Relaxed structures: Ru3Pt2Ni

In Ru3Pt2Ni, every Ru atom was replaced by Fe, Co, Cu or Rh. Each began in the structure of Ru3Pt2Ni, and the atoms and the lattice relaxed within its symmetry.

Ru3Pt2Ni (P3m1), relaxed in r2SCAN:
{"group": "P3m1", "cell": {"a": 2.719, "c": 12.849}, "sites": [["Ni", "1b", "1/3", "2/3", 0.7577], ["Pt", "1c", "2/3", "1/3", 0.2475], ["Pt", "1c", "2/3", "1/3", 0.5931], ["Ru", "1b", "1/3", "2/3", 0.0695], ["Ru", "1b", "1/3", "2/3", 0.4208], ["Ru", "1c", "2/3", "1/3", 0.9113]]}

Ru3Pt2Ni (P3m1), relaxed in HSE06:
{"group": "P3m1", "cell": {"a": 2.708, "c": 12.776}, "sites": [["Ni", "1b", "1/3", "2/3", 0.7597], ["Pt", "1c", "2/3", "1/3", 0.2474], ["Pt", "1c", "2/3", "1/3", 0.5927], ["Ru", "1b", "1/3", "2/3", 0.0679], ["Ru", "1b", "1/3", "2/3", 0.4213], ["Ru", "1c", "2/3", "1/3", 0.9109]]}

Fe3Pt2Ni (P3m1), spin-polarized, unstable to distortion according to a learned potential, relaxed in PBEsol:
{"group": "P3m1", "cell": {"a": 2.647, "c": 12.643}, "sites": [["Fe", "1b", "1/3", "2/3", 0.0741], ["Fe", "1b", "1/3", "2/3", 0.4188], ["Fe", "1c", "2/3", "1/3", 0.9112], ["Ni", "1b", "1/3", "2/3", 0.761], ["Pt", "1c", "2/3", "1/3", 0.2464], ["Pt", "1c", "2/3", "1/3", 0.5885]]}

Fe3Pt2Ni (P3m1), spin-polarized, unstable to distortion according to a learned potential, relaxed in HSE06:
{"group": "P3m1", "cell": {"a": 2.707, "c": 12.796}, "sites": [["Fe", "1b", "1/3", "2/3", 0.0739], ["Fe", "1b", "1/3", "2/3", 0.419], ["Fe", "1c", "2/3", "1/3", 0.9098], ["Ni", "1b", "1/3", "2/3", 0.7615], ["Pt", "1c", "2/3", "1/3", 0.2466], ["Pt", "1c", "2/3", "1/3", 0.5892]]}

Co3Pt2Ni (P3m1), spin-polarized, relaxed in PBEsol:
{"group": "P3m1", "cell": {"a": 2.627, "c": 12.361}, "sites": [["Co", "1b", "1/3", "2/3", 0.0689], ["Co", "1b", "1/3", "2/3", 0.4168], ["Co", "1c", "2/3", "1/3", 0.918], ["Ni", "1b", "1/3", "2/3", 0.7642], ["Pt", "1c", "2/3", "1/3", 0.2436], ["Pt", "1c", "2/3", "1/3", 0.5885]]}

Co3Pt2Ni (P3m1), spin-polarized, relaxed in HSE06:
{"group": "P3m1", "cell": {"a": 2.696, "c": 12.704}, "sites": [["Co", "1b", "1/3", "2/3", 0.0702], ["Co", "1b", "1/3", "2/3", 0.4164], ["Co", "1c", "2/3", "1/3", 0.9194], ["Ni", "1b", "1/3", "2/3", 0.7626], ["Pt", "1c", "2/3", "1/3", 0.2427], ["Pt", "1c", "2/3", "1/3", 0.5887]]}

Cu3Pt2Ni (P3m1), spin-polarized, relaxed in PBEsol:
{"group": "P3m1", "cell": {"a": 2.642, "c": 12.626}, "sites": [["Cu", "1b", "1/3", "2/3", 0.0716], ["Cu", "1b", "1/3", "2/3", 0.418], ["Cu", "1c", "2/3", "1/3", 0.9145], ["Ni", "1b", "1/3", "2/3", 0.7603], ["Pt", "1c", "2/3", "1/3", 0.245], ["Pt", "1c", "2/3", "1/3", 0.5905]]}

Cu3Pt2Ni (P3m1), spin-polarized, relaxed in HSE06:
{"group": "P3m1", "cell": {"a": 2.675, "c": 12.867}, "sites": [["Cu", "1b", "1/3", "2/3", 0.0745], ["Cu", "1b", "1/3", "2/3", 0.4172], ["Cu", "1c", "2/3", "1/3", 0.9157], ["Ni", "1b", "1/3", "2/3", 0.7555], ["Pt", "1c", "2/3", "1/3", 0.2464], ["Pt", "1c", "2/3", "1/3", 0.5907]]}

Rh3Pt2Ni (P3m1), spin-polarized, not the ground state, relaxed in PBEsol:
{"group": "P3m1", "cell": {"a": 2.695, "c": 13.052}, "sites": [["Ni", "1b", "1/3", "2/3", 0.7553], ["Pt", "1c", "2/3", "1/3", 0.2474], ["Pt", "1c", "2/3", "1/3", 0.5947], ["Rh", "1b", "1/3", "2/3", 0.0731], ["Rh", "1b", "1/3", "2/3", 0.4206], ["Rh", "1c", "2/3", "1/3", 0.9089]]}

Rh3Pt2Ni (P3m1), spin-polarized, not the ground state, relaxed in HSE06 (doubtful):
{"group": "P3m1", "cell": {"a": 2.733, "c": 13.213}, "sites": [["Ni", "1b", "1/3", "2/3", 0.7511], ["Pt", "1c", "2/3", "1/3", 0.2475], ["Pt", "1c", "2/3", "1/3", 0.5931], ["Rh", "1b", "1/3", "2/3", 0.0759], ["Rh", "1b", "1/3", "2/3", 0.4198], ["Rh", "1c", "2/3", "1/3", 0.9125]]}

Co3Pt2Ni (P3m1), held on the lattice of Ru3Pt2Ni, spin-polarized, relaxed in r2SCAN:
{"group": "P3m1", "cell": {"a": 2.719, "c": 12.849}, "sites": [["Co", "1b", "1/3", "2/3", 0.0686], ["Co", "1b", "1/3", "2/3", 0.4168], ["Co", "1c", "2/3", "1/3", 0.9197], ["Ni", "1b", "1/3", "2/3", 0.764], ["Pt", "1c", "2/3", "1/3", 0.2424], ["Pt", "1c", "2/3", "1/3", 0.5884]]}

Co3Pt2Ni (P3m1), held on the lattice of Ru3Pt2Ni, spin-polarized, relaxed in PBEsol:
{"group": "P3m1", "cell": {"a": 2.705, "c": 12.807}, "sites": [["Co", "1b", "1/3", "2/3", 0.0695], ["Co", "1b", "1/3", "2/3", 0.4166], ["Co", "1c", "2/3", "1/3", 0.9188], ["Ni", "1b", "1/3", "2/3", 0.764], ["Pt", "1c", "2/3", "1/3", 0.2443], ["Pt", "1c", "2/3", "1/3", 0.5869]]}

Co3Pt2Ni (P3m1), held on the lattice of Ru3Pt2Ni, spin-polarized, relaxed in HSE06:
{"group": "P3m1", "cell": {"a": 2.708, "c": 12.778}, "sites": [["Co", "1b", "1/3", "2/3", 0.0706], ["Co", "1b", "1/3", "2/3", 0.4162], ["Co", "1c", "2/3", "1/3", 0.9197], ["Ni", "1b", "1/3", "2/3", 0.7624], ["Pt", "1c", "2/3", "1/3", 0.2428], ["Pt", "1c", "2/3", "1/3", 0.5884]]}
